Relaxed structures: SrTe

In SrTe, every Te atom was replaced by O, S or Se. Each began in the structure of SrTe, and the atoms and the lattice relaxed within its symmetry.

SrSe (Fm-3m), held on the lattice of SrTe, relaxed in PBEsol (VASP):
{"group": "Fm-3m", "cell": {"a": 6.615}, "sites": [["Se", "4b", 0, 0, 0.5], ["Sr", "4a", 0, 0, 0]]}
